Relaxed structures: PbO2

In PbO2, a fraction x of the O atoms was replaced by S. Every composition used one cell of 12 atoms with 8 of these sites, and the atoms and the lattice relaxed.

Pb4S3O5 (P1), relaxed in PBEsol (our DFT code):
12
Lattice="5.2016 -0.1795 0.0003 -0.2097 6.9251 -0.1436 0.002 -0.1372 5.8525" pbc="T T T"
O 1.374 4.358 0.337
O 1.24 0.588 0.488
Pb 2.386 2.514 1.295
Pb -0.065 5.614 1.321
O 3.602 4.16 2.333
S 3.786 0.351 2.523
S 0.835 2.79 3.275
O 1.035 5.922 3.288
Pb 2.515 4.61 4.221
Pb 0.166 0.525 4.533
S 4.003 2.597 5.283
O 3.886 5.801 5.357

Pb4S3O5 (P1), relaxed in LDA (SIESTA):
12
Lattice="5.239 -0.1834 -0.047 -0.216 6.8132 -0.1695 -0.0504 -0.1547 5.8705" pbc="T T T"
O 1.407 4.213 0.275
O 1.271 0.535 0.466
Pb 2.454 2.367 1.288
Pb -0.056 5.482 1.277
O 3.62 4.058 2.332
S 3.679 0.235 2.488
S 0.763 2.763 3.158
O 1.004 5.884 3.247
Pb 2.465 4.522 4.199
Pb 0.08 0.573 4.538
O 3.818 5.761 5.348
S 4.09 2.639 5.355

PbSO (P21212), relaxed in PBEsol (our DFT code):
{"group": "P2_12_12", "cell": {"a": 4.777, "b": 5.929, "c": 8.762}, "sites": [["O", "4c", 0.2289, 0.8343, 0.9022], ["Pb", "2a", 0, 0, 0.7083], ["Pb", "2b", 0, 0.5, 0.9392], ["S", "4c", 0.2018, 0.9473, 0.3338]]}

PbSO (P21212), relaxed in LDA (SIESTA):
{"group": "P2_12_12", "cell": {"a": 4.726, "b": 5.894, "c": 8.694}, "sites": [["O", "4c", 0.2337, 0.8304, 0.8954], ["Pb", "2a", 0, 0, 0.6976], ["Pb", "2b", 0, 0.5, 0.9401], ["S", "4c", 0.2069, 0.9479, 0.3395]]}

Pb4S7O (P1), relaxed in PBEsol (our DFT code):
12
Lattice="5.2628 0.0253 0.0302 0.0272 7.3051 -0.4491 0.0186 -0.4372 7.5662" pbc="T T T"
S 1.638 0.7 -0.009
O 1.923 4.588 0.738
Pb 0.119 5.737 1.273
Pb 2.855 2.822 1.694
S 3.201 0.26 3.432
S 0.608 2.567 3.453
S 4.573 4.18 3.584
S 1.719 6.337 3.575
Pb 5.074 0.722 5.43
Pb 2.245 4.021 6.057
S 3.379 6.549 6.647
S 4.518 2.876 7.011

PbS2 (Pbcn), relaxed in r2SCAN (our DFT code):
{"group": "Pbcn", "cell": {"a": 5.053, "b": 8.129, "c": 7.926}, "sites": [["Pb", "4c", 0, 0.1937, 0.75], ["S", "8d", 0.1963, 0.4679, 0.5237]]}

PbS2 (Pbcn), relaxed in PBEsol (our DFT code):
{"group": "Pbcn", "cell": {"a": 4.895, "b": 8.038, "c": 7.861}, "sites": [["Pb", "4c", 0, 0.2025, 0.75], ["S", "8d", 0.2059, 0.4715, 0.5226]]}

PbS2 (Pbcn), relaxed in LDA (SIESTA):
{"group": "Pbcn", "cell": {"a": 4.849, "b": 7.995, "c": 7.848}, "sites": [["Pb", "4c", 0, 0.2072, 0.75], ["S", "8d", 0.2105, 0.4718, 0.5227]]}
